Relaxed structures from a DFT study of interstitial P in WO3 (P21/c)

They can include metastable forms and reference structures, such as a clean host or a free molecule. Learned potentials proposed many of the starting structures, and made any amorphous part.

A periodic cell (O48PW16, charge +2, net moment 1 μB), relaxed in DD-RSH-CAM:
65
Lattice="0 -10.3897 0 10.5708 0 0.0118 5.0934 -5.1948 7.7434" pbc="T T T"
O 3.99 -6.606 0.05
O 1.042 -8.621 0.081
O 4.05 -1.463 0.068
O 9.267 -1.411 0.056
P 0.634 -7.082 0.315
O 7.756 -5.381 1.633
W 6.449 -9.077 1.697
W 1.138 -3.882 1.69
W 6.471 -3.918 1.737
O 2.424 -10.528 1.757
O 5.064 -10.213 1.829
O 5.125 -5.03 1.832
O 10.325 -5.007 1.817
O 7.73 -10.545 1.907
O 10.335 -10.206 1.884
O 10.776 -7.433 1.903
O 2.506 -5.275 1.931
O 5.438 -7.593 1.985
O 8.072 -2.826 2.046
O 2.769 -2.723 2.013
O 10.725 -2.383 1.992
W 3.92 -1.403 2.039
W 11.807 -9.276 2.054
O 8.089 -7.968 2.055
O 2.746 -7.942 2.055
O 5.464 -2.422 2.116
W 9.065 -11.736 2.193
W 3.804 -6.523 2.199
W 9.029 -6.478 2.216
O 6.516 -9.184 3.84
O 6.638 -4.154 3.787
O 11.784 -3.994 3.844
O 9.187 -11.607 3.906
O 3.777 -11.484 3.86
O 11.78 -9.197 3.851
O 3.942 -6.396 3.916
O 9.04 -6.259 3.913
O 5.047 -13.121 5.435
W 6.477 -3.796 5.482
W 6.636 -9.084 5.559
W 11.901 -3.916 5.567
O 7.683 -12.886 5.687
O 12.978 -12.888 5.739
W 3.818 -11.533 5.711
O 10.239 -7.889 5.668
O 12.953 -7.688 5.726
O 7.672 -7.637 5.713
O 10.314 -13.155 5.784
O 5.24 -10.492 5.82
W 11.707 -8.921 5.78
O 5.019 -7.948 5.778
O 13.172 -5.151 5.848
O 10.547 -10.503 5.925
O 7.892 -10.314 5.857
O 10.522 -5.309 5.898
O 13.137 -10.298 5.982
O 5.296 -5.282 5.978
W 9.255 -11.739 6.074
W 4.002 -6.506 6.074
W 9.1 -6.351 6.077
O 7.841 -5.062 6.087
O 14.746 -12.069 7.643
O 11.716 -14.203 7.726
O 6.422 -8.996 7.719
O 11.627 -8.861 7.702

A periodic cell (O48PW16, charge +5), relaxed in r2SCAN:
65
Lattice="0 -10.3897 0 10.5708 0 0.0118 5.0934 -5.1948 7.7434" pbc="T T T"
O 4.245 -7.036 0.004
O 3.952 -1.664 0.029
O 9.403 -1.672 0.035
O 9.019 -6.971 0.105
O 1.33 -3.603 0.07
O 2.229 -5.529 1.073
O 7.664 -10.43 1.519
O 4.989 -10.125 1.534
W 6.44 -9.098 1.488
W 1.238 -9.24 1.619
O 4.964 -5.028 1.62
W 6.494 -4 1.61
O 2.404 -10.62 1.662
O 10.265 -10.219 1.716
O 7.696 -5.351 1.702
O 10.295 -4.933 1.798
O 2.703 -7.963 2.042
W 11.674 -3.695 2.007
O 10.595 -7.637 2.124
W 3.788 -6.527 2.07
O 8 -2.695 2.078
O 5.438 -2.387 2.11
W 3.947 -11.757 2.204
W 8.997 -11.605 2.2
W 9.232 -6.486 2.243
O 2.764 -2.834 2.263
O 10.689 -2.293 2.333
O 5.385 -7.613 2.494
O 7.76 -7.871 2.567
O 3.574 -6.033 3.705
O 11.849 -9.381 3.785
O 11.915 -4.398 3.796
O 6.533 -4.192 3.774
O 3.993 -11.314 3.879
O 8.954 -11.278 3.905
O 6.48 -9.72 3.915
O 9.25 -6.102 3.934
W 6.48 -8.03 4.205
O 4.988 -7.792 5.193
O 10.326 -13.227 5.372
O 7.751 -7.604 5.373
O 5.012 -13.095 5.499
O 12.985 -12.824 5.507
W 11.674 -9.113 5.508
O 10.32 -7.949 5.514
W 6.384 -3.91 5.499
W 11.87 -3.896 5.55
O 7.686 -12.832 5.647
O 12.963 -7.638 5.648
O 10.653 -10.636 5.895
O 5.325 -5.372 5.865
W 9.199 -11.875 6.034
O 13.41 -10.219 6.032
O 7.988 -5.019 6.038
W 14.329 -6.521 6.087
W 9.178 -6.368 6.104
O 10.714 -5.352 6.126
W 14.409 -11.685 6.199
O 13.294 -4.982 6.152
O 8.029 -10.273 6.439
O 5.612 -10.893 6.779
P 6.845 -10.253 7.379
O 11.665 -13.738 7.594
O 11.67 -8.863 7.642
O 6.333 -14.047 7.658

A periodic cell (O48PW16, charge +3), relaxed in r2SCAN:
65
Lattice="0 -10.3897 0 10.5708 0 0.0118 5.0934 -5.1948 7.7434" pbc="T T T"
O 4.015 -6.792 0.095
O 9.167 -6.821 0.054
O 1.43 -3.498 0.052
O 3.966 -1.597 0.094
O 9.258 -1.592 0.098
P 1.041 -6.291 0.893
O 10.509 -5.155 1.5
O 2.348 -10.723 1.747
O 7.603 -10.627 1.708
O 10.221 -10.151 1.733
O 4.978 -10.056 1.687
W 1.21 -9.291 1.692
W 6.589 -9.074 1.694
O 2.241 -5.555 1.718
O 4.931 -4.945 1.722
W 6.377 -3.893 1.699
O 7.662 -5.395 1.761
W 1.377 -3.608 1.8
O 10.96 -7.413 1.967
O 2.876 -8.094 2.134
W 9.038 -11.751 2.199
W 4.011 -11.575 2.186
O 8.187 -8.068 2.244
O 5.579 -7.509 2.233
W 3.956 -6.665 2.228
W 9.031 -6.467 2.177
O 8.073 -2.862 2.177
O 5.516 -2.286 2.161
O 10.746 -2.337 2.192
O 2.931 -2.844 2.269
O 6.473 -9.423 3.828
O 11.741 -9.337 3.787
O 6.453 -4.189 3.807
O 11.721 -4.233 3.786
O 9.084 -11.401 3.906
O 3.925 -11.297 3.902
O 3.846 -6.229 3.916
O 9.219 -6.147 3.873
O 12.888 -12.832 5.485
W 6.464 -9.001 5.535
W 11.707 -8.99 5.525
O 7.617 -7.624 5.534
W 6.43 -3.812 5.531
W 11.737 -3.824 5.514
O 4.92 -13.17 5.599
O 10.209 -13.204 5.602
O 7.606 -12.837 5.596
O 4.926 -7.996 5.628
O 10.18 -7.988 5.589
O 12.874 -7.628 5.603
O 10.58 -10.573 6.009
O 13.148 -10.254 6.024
O 5.31 -5.383 6.037
O 7.918 -5.064 6.008
O 13.193 -5.047 6.046
W 9.118 -11.624 6.109
W 14.37 -11.597 6.075
O 5.261 -10.535 6.093
O 7.888 -10.266 6.081
W 9.126 -6.405 6.117
W 14.408 -6.422 6.115
O 10.612 -5.373 6.102
O 6.432 -14.115 7.723
O 11.748 -13.911 7.74
O 11.634 -8.815 7.725
